Relaxed structures: LaAgO2

Superlattices of LaAgO2 and ScAgO2 were built with (11-20) interfaces. Each has n planes of La and then n of Sc, and n was varied. Indices refer to the conventional cell of the ordered crystal (R-3m). Each stands free: its atoms and lattice relaxed, so the two kinds of layer share one in-plane lattice. The two pure crystals are given unstrained, in the same structure.

LaScAg2O4 (P2/m), 1 + 1 superlattice, relaxed in r2SCAN (VASP):
{"group": "P2/m", "cell": {"a": 6.125, "b": 3.493, "c": 6.505, "beta": 108.83}, "sites": [["Ag", "1a", 0, 0, 0], ["Ag", "1e", 0.5, 0.5, 0], ["La", "1f", 0, 0.5, 0.5], ["O", "2m", 0.1444, 0, 0.3308], ["O", "2n", 0.4166, 0.5, 0.6671], ["Sc", "1g", 0.5, 0, 0.5]]}

LaScAg2O4 (P2/m), 1 + 1 superlattice, relaxed in PBEsol (VASP):
{"group": "P2/m", "cell": {"a": 6.091, "b": 3.479, "c": 6.426, "beta": 108.87}, "sites": [["Ag", "1a", 0, 0, 0], ["Ag", "1e", 0.5, 0.5, 0], ["La", "1f", 0, 0.5, 0.5], ["O", "2m", 0.1445, 0, 0.331], ["O", "2n", 0.4162, 0.5, 0.6668], ["Sc", "1g", 0.5, 0, 0.5]]}

LaScAg2O4 (P2/c), 2 + 2 superlattice, relaxed in r2SCAN (VASP):
{"group": "P2/c", "cell": {"a": 6.5, "b": 7.083, "c": 6.003, "beta": 107.76}, "sites": [["Ag", "2e", 0, 0.162, 0.75], ["Ag", "2e", 0, 0.4008, 0.25], ["La", "2f", 0.5, 0.135, 0.25], ["O", "4g", 0.3295, 0.1534, 0.8361], ["O", "4g", 0.3334, 0.3977, 0.378], ["Sc", "2f", 0.5, 0.3829, 0.75]]}

LaScAg2O4 (P2/c), 2 + 2 superlattice, relaxed in PBEsol (VASP):
{"group": "P2/c", "cell": {"a": 6.424, "b": 7.046, "c": 5.979, "beta": 107.9}, "sites": [["Ag", "2e", 0, 0.1636, 0.75], ["Ag", "2e", 0, 0.4019, 0.25], ["La", "2f", 0.5, 0.1351, 0.25], ["O", "4g", 0.3301, 0.1528, 0.8366], ["O", "4g", 0.3335, 0.3976, 0.378], ["Sc", "2f", 0.5, 0.3825, 0.75]]}
